Relaxed structures: CdZnTe2

One point defect at a time was put into CdZnTe2: Cd vacancy; Te vacancy (next to 1 Cd and 3 Zn); Te interstitial. The perfect cell has 28 atoms. Its lattice was held, and the atoms relaxed.

A neutral Cd vacancy in CdZnTe2 (R3m), 28-atom cell, spin-polarized, relaxed in r2SCAN:
{"group": "R3", "cell": {"a": 11.827, "c": 22.075}, "sites": [["Cd", "9b", 0.0548, 0.2493, 0.6653], ["Cd", "9b", 0.1448, 0.7273, 0.0004], ["Te", "3a", 0, 0, 0.3796], ["Te", "3a", 0, 0, 0.8782], ["Te", "9b", 0.0394, 0.2077, 0.0457], ["Te", "9b", 0.0475, 0.2397, 0.536], ["Te", "9b", 0.1417, 0.7155, 0.8712], ["Te", "9b", 0.1456, 0.7193, 0.3797], ["Zn", "3a", 0, 0, 0.5008], ["Zn", "9b", 0.0472, 0.2362, 0.1651], ["Zn", "9b", 0.151, 0.7116, 0.5008]]}

A neutral Te vacancy (next to 1 Cd and 3 Zn) in CdZnTe2 (R3m), 28-atom cell, relaxed in r2SCAN:
27
Lattice="6.7055 -1.2905 -7.3585 4.4703 5.1619 7.3585 2.2352 -6.4524 7.3585" pbc="T T T"
Te 6.682 1.193 -1.309
Te 4.445 -2.548 -1.08
Te 8.922 -2.59 -1.014
Cd 4.425 0.107 -0.055
Cd 9.009 0.096 -0.142
Cd 6.61 -3.978 -0.039
Cd 8.95 -6.939 1.217
Te 6.627 -3.864 2.807
Te 8.943 -0.083 2.767
Te 4.516 0.087 2.829
Zn 8.917 -5.317 3.313
Zn 6.698 -1.319 3.622
Zn 4.475 -5.207 3.727
Zn 11.2 -1.296 3.772
Zn 8.324 2.224 3.804
Zn 2.833 -1.618 3.864
Zn 4.385 2.677 3.854
Te 6.723 -1.259 6.266
Te 4.293 -5.234 6.382
Te 11.326 -1.415 6.403
Te 4.464 2.94 6.473
Cd 8.969 -2.674 7.196
Cd 6.581 1.357 7.297
Cd 4.537 -2.622 7.351
Te 8.832 -2.601 10.107
Te 4.469 -2.524 10.189
Te 6.723 1.229 10.168

A neutral Te interstitial in CdZnTe2 (R3m), 28-atom cell, relaxed in r2SCAN:
29
Lattice="6.7055 -1.2905 -7.3585 4.4703 5.1619 7.3585 2.2352 -6.4524 7.3585" pbc="T T T"
Cd 6.738 -1.325 -7.268
Te 6.781 -1.419 -4.478
Te 9.202 -2.497 -1.252
Te 6.824 1.293 -1.051
Te 4.586 -2.625 -1.045
Cd 6.984 -3.923 -0.392
Cd 4.594 -0.03 -0.045
Cd 9.036 -0.018 0.049
Te 8.133 -3.743 2.236
Te 5.493 -3.304 2.73
Te 4.414 0.277 2.748
Te 8.83 0.018 2.862
Zn 2.359 -1.285 3.514
Zn 10.995 -1.328 3.644
Zn 9.369 -5.416 3.742
Zn 8.994 2.546 3.703
Zn 4.669 2.71 3.733
Zn 4.194 -5.261 3.84
Zn 6.475 -1.032 3.752
Te 11.221 -1.402 6.26
Te 6.784 -1.261 6.335
Te 4.5 -5.205 6.414
Te 4.594 2.565 6.355
Cd 4.574 -2.592 7.39
Cd 8.982 -2.577 7.41
Cd 6.827 1.284 7.478
Te 4.741 -2.547 10.214
Te 9.079 -2.531 10.225
Te 6.512 1.261 10.264

A neutral Te interstitial in CdZnTe2 (R3m), 28-atom cell, relaxed in PBE:
29
Lattice="6.7775 -1.3043 -7.4217 4.5184 5.2174 7.4217 2.2592 -6.5217 7.4217" pbc="T T T"
Te 6.848 -1.433 -4.525
Te 9.284 -2.53 -1.244
Te 4.644 -2.658 -1.043
Te 6.897 1.303 -1.049
Cd 7.058 -3.981 -0.359
Cd 4.645 -0.035 -0.042
Cd 9.132 -0.018 0.047
Cd 0.049 -0.043 0.078
Te 8.23 -3.73 2.275
Te 5.536 -3.325 2.733
Te 4.465 0.266 2.777
Te 8.935 0.015 2.888
Zn 2.378 -1.295 3.557
Zn 11.136 -1.333 3.669
Zn 9.087 2.568 3.74
Zn 4.697 2.735 3.748
Zn 9.425 -5.476 3.772
Zn 6.553 -1.053 3.793
Zn 4.272 -5.323 3.867
Te 11.355 -1.418 6.316
Te 6.857 -1.273 6.402
Te 4.635 2.59 6.402
Te 4.56 -5.263 6.469
Cd 4.621 -2.62 7.44
Cd 9.089 -2.601 7.461
Cd 6.894 1.306 7.528
Te 4.762 -2.574 10.292
Te 9.166 -2.571 10.307
Te 6.61 1.281 10.344
